Crystal record: Pb7C3 (Imm2)

Pb7C3 was derived from Ge7Si3 (Imm2; itself made from Ge by substitution) by replacing Si by C, then replacing Ge by Pb.

The DFT code relaxed the cell in r2SCAN, with the DFT code's soft PAW datasets, plane waves to 500 eV, Gaussian smearing of 0.1 eV. A copy was also relaxed with the hybrid HSE06 and PBEsol.

Computing times, on virtual CPUs of a shared AMD EPYC server
Method | k-points | One run
r2SCAN | 8×8×8 | 3.6 min on 1 CPU
PBEsol | 8×8×8 | 2.3 min on 1 CPU
r2SCAN+rVV10+SOC | 8×8×8 | 2.5 min on 4 CPUs
HSE06 | 8×8×8 | 70 s on 16 CPUs
One run is the wall time to compute the 10-atom cell from scratch, at fixed geometry with those k-points, plus any analysis of its bands, orbitals and charges, which differs between methods.

The cell's proportions changed by 44% as it relaxed. A machine-learned potential finds that this structure, once disturbed, distorts and gains at least 33 meV per atom. The formation energy's elemental references include diamond-cubic C. HSE06 tends to make a metal's bands too wide and its moments too large, so a GGA is often nearer to measurement. The density of states is a broadened average over interpolated bands, and can be 20% or more from the value at the Fermi level itself.

The crystal is orthorhombic (Imm2). Its primitive cell in POSCAR format:
Pb7C3
1.0
0 -3.7285 0
-3.6745 0 0
1.8372 -1.8643 -19.1572
C Pb
3 7
Direct
0.056 0.444 0.888
0.6278 0.8722 0.7444
0.4186 0.5814 0.1629
0.0202 0.9798 0.9595
0.5922 0.4078 0.8157
0.1635 0.8365 0.6729
0.2334 0.2666 0.5332
0.8036 0.1964 0.3928
0.8812 0.6188 0.2376
0.4535 0.0465 0.093

Formation energy (eV/atom): r2SCAN gives 0.925, HSE06 gives 1.049, PBEsol gives 1.012
Volume per atom (Å³): r2SCAN gives 26.25, HSE06 gives 25.90, PBEsol gives 25.50
Density of states at E_F (states/eV per atom): r2SCAN gives 0.35, HSE06 gives 0.30, PBEsol gives 0.41
Highest phonon at Γ (cm⁻¹): r2SCAN gives 510, PBEsol gives 509

It has no band gap in r2SCAN. It has none in HSE06 either.

At 0 K, r2SCAN finds a vibration that is very soft or unstable. In r2SCAN it is unstable against its elements.